Relaxed structures: InAlPSb

In InAlPSb, every P atom was replaced by N or As. Each began in the structure of InAlPSb, and the atoms and the lattice relaxed within its symmetry.

InAlPSb (Pmm2), unstable to distortion according to a learned potential, relaxed in PBEsol (VASP):
{"group": "Pmm2", "cell": {"a": 5.236, "b": 5.239, "c": 3.153}, "sites": [["Al", "1d", 0.5, 0.5, 0.235], ["In", "1a", 0, 0, 0.9992], ["P", "1b", 0, 0.5, 0.1652], ["Sb", "1c", 0.5, 0, 0.6005]]}

InAlAsSb (Pmm2), unstable to distortion according to a learned potential, relaxed in PBEsol (VASP):
{"group": "Pmm2", "cell": {"a": 5.382, "b": 5.398, "c": 3.116}, "sites": [["Al", "1d", 0.5, 0.5, 0.7247], ["As", "1c", 0.5, 0, 0.833], ["In", "1a", 0, 0, 0.0427], ["Sb", "1b", 0, 0.5, 0.3996]]}

InAlAsSb (Pmm2), held on the lattice of InAlPSb, relaxed in PBEsol (VASP):
{"group": "Pmm2", "cell": {"a": 5.237, "b": 5.238, "c": 3.154}, "sites": [["Al", "1d", 0.5, 0.5, 0.2631], ["As", "1b", 0, 0.5, 0.1873], ["In", "1a", 0, 0, 0.9552], ["Sb", "1c", 0.5, 0, 0.5945]]}
